Relaxed structures: ZrHfO4

One point defect at a time was put into ZrHfO4: Zr-on-Hf antisite; Hf-on-Zr antisite. The perfect cell has 48 atoms. Its lattice was held, and the atoms relaxed.

A neutral Zr-on-Hf antisite in ZrHfO4 (P-4m2), 48-atom cell, relaxed in PBEsol (VASP):
{"group": "I-42m", "cell": {"a": 10.095, "c": 10.308}, "sites": [["Hf", "2b", 0, 0, 0.5], ["Hf", "4c", 0, 0.5, 0], ["Hf", "8i", 0.2498, 0.2498, 0.4997], ["O", "8i", 0.1244, 0.1244, 0.3525], ["O", "8i", 0.1252, 0.1252, 0.6001], ["O", "8i", 0.1255, 0.1255, 0.8519], ["O", "8i", 0.126, 0.126, 0.1011], ["O", "16j", 0.1243, 0.3757, 0.1476], ["O", "16j", 0.125, 0.3746, 0.3998], ["Zr", "2a", 0, 0, 0], ["Zr", "16j", 0, 0.2502, 0.2503]]}

A neutral Hf-on-Zr antisite in ZrHfO4 (P-4m2), 48-atom cell, relaxed in PBEsol (VASP):
{"group": "I-42m", "cell": {"a": 10.095, "c": 10.308}, "sites": [["Hf", "2a", 0, 0, 0], ["Hf", "16j", 0.0001, 0.2498, 0.2497], ["O", "8i", 0.1241, 0.1241, 0.8988], ["O", "8i", 0.1243, 0.1243, 0.1494], ["O", "8i", 0.1248, 0.1248, 0.3977], ["O", "8i", 0.1254, 0.1254, 0.6501], ["O", "16j", 0.1246, 0.3749, 0.1022], ["O", "16j", 0.1255, 0.3744, 0.3499], ["Zr", "2b", 0, 0, 0.5], ["Zr", "4c", 0, 0.5, 0], ["Zr", "8i", 0.2498, 0.2498, 0.9998]]}
